Relaxed structures: Pt4S3Se5

Sheets with different numbers of layers were taken from layered Pt4S3Se5, stacked as in the bulk. Each sheet stands free in vacuum, and its atoms and in-plane lattice relaxed.

Pt4S3Se5 (Cm), relaxed in rVV10 (our DFT code):
{"group": "Cm", "cell": {"a": 12.123, "b": 3.749, "c": 12.131, "beta": 115.26}, "sites": [["Pt", "2a", 0.0015, 0, 0], ["Pt", "2a", 0.25, 0.5, 0.2469], ["Pt", "2a", 0.2551, 0, 0.7523], ["Pt", "2a", 0.4999, 0, 0.4947], ["S", "2a", 0.2267, 0, 0.1052], ["S", "2a", 0.4748, 0.5, 0.3529], ["S", "2a", 0.4791, 0, 0.859], ["Se", "2a", 0.0184, 0.5, 0.1476], ["Se", "2a", 0.0227, 0, 0.6454], ["Se", "2a", 0.2354, 0.5, 0.6007], ["Se", "2a", 0.267, 0, 0.3948], ["Se", "2a", 0.2694, 0.5, 0.9006]]}

Pt4S3Se5 (Cm), relaxed in r2SCAN+D3(BJ) (our DFT code):
{"group": "Cm", "cell": {"a": 12.176, "b": 3.66, "c": 12.186, "beta": 117.28}, "sites": [["Pt", "2a", 0.0014, 0, 0.0001], ["Pt", "2a", 0.2498, 0.5, 0.2474], ["Pt", "2a", 0.255, 0, 0.7516], ["Pt", "2a", 0.4999, 0, 0.495], ["S", "2a", 0.2247, 0, 0.1075], ["S", "2a", 0.4729, 0.5, 0.3548], ["S", "2a", 0.4775, 0, 0.8609], ["Se", "2a", 0.0202, 0.5, 0.1457], ["Se", "2a", 0.0247, 0, 0.6435], ["Se", "2a", 0.2333, 0.5, 0.6023], ["Se", "2a", 0.2693, 0, 0.3933], ["Se", "2a", 0.2714, 0.5, 0.8978]]}

Pt4S3Se5 (Cm), relaxed in r2SCAN+D3(BJ)-ATM (our DFT code):
{"group": "Cm", "cell": {"a": 12.388, "b": 3.658, "c": 12.401, "beta": 118.52}, "sites": [["Pt", "2a", 0.245, 0.5, 0.2486], ["Pt", "2a", 0.2503, 0, 0.7523], ["Pt", "2a", 0.4988, 0.5, 0.9997], ["Pt", "2a", 0.5, 0, 0.5051], ["S", "2a", 0.0236, 0.5, 0.1377], ["S", "2a", 0.0284, 0, 0.6442], ["S", "2a", 0.2766, 0.5, 0.8911], ["Se", "2a", 0.2275, 0, 0.1038], ["Se", "2a", 0.2293, 0.5, 0.6077], ["Se", "2a", 0.2678, 0, 0.3965], ["Se", "2a", 0.474, 0.5, 0.3579], ["Se", "2a", 0.4787, 0, 0.8554]]}

A sheet of Pt4S3Se5 (Cm), 1 layer, relaxed in HSE06+D3 (VASP):
12
Lattice="3.6127 0 0 0 12.509 0 0 0 15.7222" pbc="T T F"
Se 0 8.351 6.462
S 1.806 5.158 6.632
S 0 2.082 6.687
S 1.806 11.516 6.669
Pt 0 6.221 7.799
Pt 1.806 9.416 7.816
Pt 0 0.012 7.887
Pt 1.806 3.116 7.881
Se 1.806 7.301 9.093
Se 1.806 1.039 9.225
Se 0 4.173 9.197
Se 0 10.416 9.189

A sheet of Pt4S3Se5 (Cm), 1 layer, relaxed in rVV10 (our DFT code):
12
Lattice="3.6941 0 0 0 12.7963 0 0 0 15.7222" pbc="T T F"
Se 0 8.543 6.415
S 1.847 5.272 6.596
S 1.847 11.78 6.633
S 0 2.128 6.653
Pt 0 6.362 7.796
Pt 1.847 9.634 7.811
Pt 0 0.012 7.888
Pt 1.847 3.187 7.882
Se 1.847 7.471 9.127
Se 0 4.27 9.239
Se 0 10.656 9.229
Se 1.847 1.064 9.268

A sheet of Pt4S3Se5 (Cm), 1 layer, relaxed in r2SCAN+D3(BJ) (our DFT code):
12
Lattice="3.6243 0 0 0 12.555 0 0 0 15.7222" pbc="T T F"
Se 0 8.381 6.448
S 1.812 5.175 6.617
S 0 2.088 6.671
S 1.812 11.556 6.652
Pt 0 6.244 7.801
Pt 1.812 9.45 7.816
Pt 0 0.011 7.887
Pt 1.812 3.128 7.882
Se 1.812 7.329 9.108
Se 1.812 1.044 9.24
Se 0 4.19 9.212
Se 0 10.455 9.203

A sheet of Pt4S3Se5 (Cm), 1 layer, relaxed in r2SCAN+D3(BJ)-ATM (our DFT code):
12
Lattice="3.6255 0 0 0 12.5599 0 0 0 15.7222" pbc="T T F"
Se 0 8.384 6.449
S 1.813 5.177 6.618
S 0 2.089 6.673
S 1.813 11.56 6.654
Pt 0 6.246 7.801
Pt 1.813 9.454 7.816
Pt 0 0.011 7.887
Pt 1.813 3.129 7.882
Se 1.813 7.332 9.107
Se 1.813 1.045 9.238
Se 0 4.192 9.21
Se 0 10.459 9.202

A sheet of Pt4S3Se5 (Cm), 2 layers, relaxed in HSE06+D3 (VASP):
24
Lattice="3.6249 0 0 0 12.5518 0 0 0 20.8326" pbc="T T F"
Se 0 8.366 6.359
S 1.812 5.177 6.524
S 1.812 11.538 6.541
S 0 2.08 6.554
Pt 1.812 3.114 7.749
Pt 0 6.235 7.697
Pt 1.812 9.442 7.702
Pt 0 0.001 7.752
Se 1.812 7.325 8.971
Se 1.812 1.029 9.07
Se 0 4.162 9.051
Se 0 10.454 9.05
Se 1.812 5.251 11.729
S 0 2.047 11.881
S 0 8.415 11.916
S 1.812 11.506 11.924
Pt 1.812 3.109 13.036
Pt 0 6.319 13.059
Pt 1.812 9.43 13.112
Pt 0 12.546 13.103
Se 0 4.192 14.328
Se 1.812 1.047 14.421
Se 1.812 7.329 14.428
Se 0 10.463 14.443

A sheet of Pt4S3Se5 (Cm), 2 layers, relaxed in rVV10 (our DFT code):
24
Lattice="3.7167 0 0 0 12.8762 0 0 0 20.8326" pbc="T T F"
Se 0 8.59 6.375
S 1.858 5.312 6.536
S 0 2.128 6.566
S 1.858 11.835 6.566
Pt 0 6.398 7.747
Pt 0 0.002 7.812
Pt 1.858 3.192 7.795
Pt 1.858 9.691 7.765
Se 0 4.268 9.131
Se 1.858 7.516 9.061
Se 1.858 1.061 9.161
Se 0 10.73 9.152
Se 1.858 5.385 11.648
S 0 2.104 11.797
S 0 8.622 11.818
S 1.858 11.802 11.819
Pt 1.858 3.186 12.99
Pt 0 6.484 13.011
Pt 1.858 9.672 13.044
Pt 0 12.867 13.038
Se 0 4.302 14.323
Se 1.858 1.06 14.407
Se 1.858 7.53 14.418
Se 0 10.732 14.414

A sheet of Pt4S3Se5 (Cm), 2 layers, relaxed in r2SCAN+D3(BJ) (our DFT code):
24
Lattice="3.6382 0 0 0 12.6047 0 0 0 20.8326" pbc="T T F"
Se 0 8.406 6.359
S 0 2.086 6.549
S 1.819 5.2 6.518
S 1.819 11.587 6.542
Pt 0 6.264 7.711
Pt 1.819 9.484 7.721
Pt 0 0.003 7.771
Pt 1.819 3.128 7.761
Se 1.819 7.359 9
Se 1.819 1.039 9.1
Se 0 4.182 9.073
Se 0 10.501 9.084
Se 1.819 5.271 11.712
S 0 2.059 11.853
S 0 8.441 11.882
S 1.819 11.551 11.883
Pt 1.819 3.121 13.028
Pt 0 6.343 13.053
Pt 1.819 9.467 13.091
Pt 0 12.596 13.081
Se 0 4.208 14.339
Se 1.819 1.044 14.42
Se 1.819 7.365 14.433
Se 0 10.507 14.435

A sheet of Pt4S3Se5 (Cm), 2 layers, relaxed in r2SCAN+D3(BJ)-ATM (our DFT code):
24
Lattice="3.6392 0 0 0 12.6075 0 0 0 20.8326" pbc="T T F"
Se 0 8.406 6.31
S 0 2.086 6.503
S 1.82 5.199 6.471
S 1.82 11.589 6.494
Pt 0 0.002 7.722
Pt 1.82 3.128 7.714
Pt 0 6.264 7.661
Pt 1.82 9.484 7.671
Se 0 4.183 9.029
Se 1.82 7.358 8.952
Se 0 10.501 9.035
Se 1.82 1.037 9.053
Se 1.82 5.274 11.753
S 0 2.057 11.899
S 0 8.447 11.931
S 1.82 11.555 11.936
Pt 1.82 3.122 13.073
Pt 0 6.346 13.098
Pt 1.82 9.471 13.144
Pt 0 12.6 13.134
Se 0 4.211 14.381
Se 1.82 1.049 14.468
Se 1.82 7.364 14.478
Se 0 10.51 14.488
